Relaxed structures: Al3InN4

Hydrostatic pressure was applied to Al3InN4. The atoms and the lattice relaxed at each pressure.

Al3InN4 (Pm-3m), at 3 GPa, relaxed in LDA (VASP):
{"group": "Pm-3m", "cell": {"a": 4.207}, "sites": [["Al", "3c", 0, 0.5, 0.5], ["In", "1a", 0, 0, 0], ["N", "1b", 0.5, 0.5, 0.5], ["N", "3d", 0, 0, 0.5]]}

Al3InN4 (Pm-3m), at 6 GPa, relaxed in LDA (VASP):
{"group": "Pm-3m", "cell": {"a": 4.191}, "sites": [["Al", "3c", 0, 0.5, 0.5], ["In", "1a", 0, 0, 0], ["N", "1b", 0.5, 0.5, 0.5], ["N", "3d", 0, 0, 0.5]]}

Al3InN4 (Pm-3m), at 9 GPa, relaxed in LDA (VASP):
{"group": "Pm-3m", "cell": {"a": 4.176}, "sites": [["Al", "3c", 0, 0.5, 0.5], ["In", "1a", 0, 0, 0], ["N", "1b", 0.5, 0.5, 0.5], ["N", "3d", 0, 0, 0.5]]}
